Relaxed structures: Sn2S3Se

In Sn2S3Se, one Se atom in 4 was replaced by P, I or Bi. All runs used one cell of 24 atoms, in which the atoms and the lattice relaxed.

P substituting for Se in Sn2S3Se (Pmc21), 1 in 4, spin-polarized, relaxed in PBE+D3(BJ) (VASP):
24
Lattice="-3.6959 6.4586 0.0099 -3.6959 -6.4586 -0.0099 3.6959 0.018 11.5201" pbc="T T T"
Sn -3.692 -4.285 1.374
Sn -5.544 -1.086 1.414
Sn -1.848 -1.087 1.387
Sn -3.7 2.174 1.383
S -3.689 -2.16 2.849
S -3.703 4.299 2.859
Se -5.544 1.081 3.024
Se -1.848 1.081 3.003
S -1.848 -3.246 5.683
S -3.698 0.008 5.727
S 0.002 0.008 5.727
S -1.848 3.235 5.791
Sn -1.848 -5.365 7.171
Sn -3.661 -2.161 7.212
Sn -0.035 -2.161 7.212
Sn -1.848 1.083 7.284
S -0.035 -4.289 8.665
P -1.848 -1.055 8.732
S 0.035 2.17 8.675
Se 1.848 -1.04 8.835
S -1.848 -3.185 11.424
S -3.676 0.022 11.438
S -0.02 0.022 11.438
S -1.848 3.253 11.433

I substituting for Se in Sn2S3Se (Pmc21), 1 in 4, relaxed in PBE+D3(BJ) (VASP):
24
Lattice="-3.7333 6.4629 0.0016 -3.7333 -6.4629 -0.0016 3.7333 0.0027 12.0304" pbc="T T T"
S -1.867 -3.243 0.079
S -3.726 0 0.1
S -0.007 0 0.1
S -1.867 3.214 0.091
Sn -3.731 -4.303 1.557
Sn -5.6 -1.098 1.568
Sn -1.867 -1.102 1.558
Sn -3.735 2.16 1.559
S -3.731 -2.165 3.013
S -3.735 4.298 3.014
Se -5.6 1.072 3.187
Se -1.867 1.065 3.175
S -1.867 3.247 5.816
S -1.867 -3.204 5.948
S -3.725 0 5.958
S -0.009 0 5.958
Sn -3.8 -2.192 7.329
Sn 0.067 -2.192 7.329
Sn -1.867 1.172 7.336
Sn -1.867 -5.363 7.458
S 0.025 -4.28 8.868
S -0.025 2.182 8.87
Se 1.867 -1.1 9.041
I -1.867 -1.068 9.359

Bi substituting for Se in Sn2S3Se (Pmc21), 1 in 4, spin-polarized, relaxed in PBE+D3(BJ) (VASP):
24
Lattice="-3.6951 6.4259 -0.0022 -3.6951 -6.4259 0.0022 3.6951 -0.0044 11.9975" pbc="T T T"
S -7.372 -0.011 0.008
S -3.714 -0.011 0.008
S -1.848 3.213 0.011
Sn -3.68 -4.275 1.498
Sn -5.543 -1.09 1.549
Sn -1.848 -1.104 1.498
Sn -3.71 2.151 1.495
S -3.693 -2.157 2.974
S -3.697 4.269 2.972
Se -5.543 1.068 3.141
Se -1.848 1.07 3.114
S -1.848 -3.282 5.867
S -3.742 0.034 5.912
S 0.047 0.034 5.912
S -1.848 3.196 5.944
Sn -3.667 -2.149 7.329
Sn -0.028 -2.149 7.329
Sn -1.848 1.067 7.418
Sn -1.848 -5.342 7.478
S -0.037 -4.241 8.928
S 0.037 2.185 8.925
Se 1.848 -1.069 9.095
Bi -1.848 -1.07 9.581
S -1.848 3.191 11.99
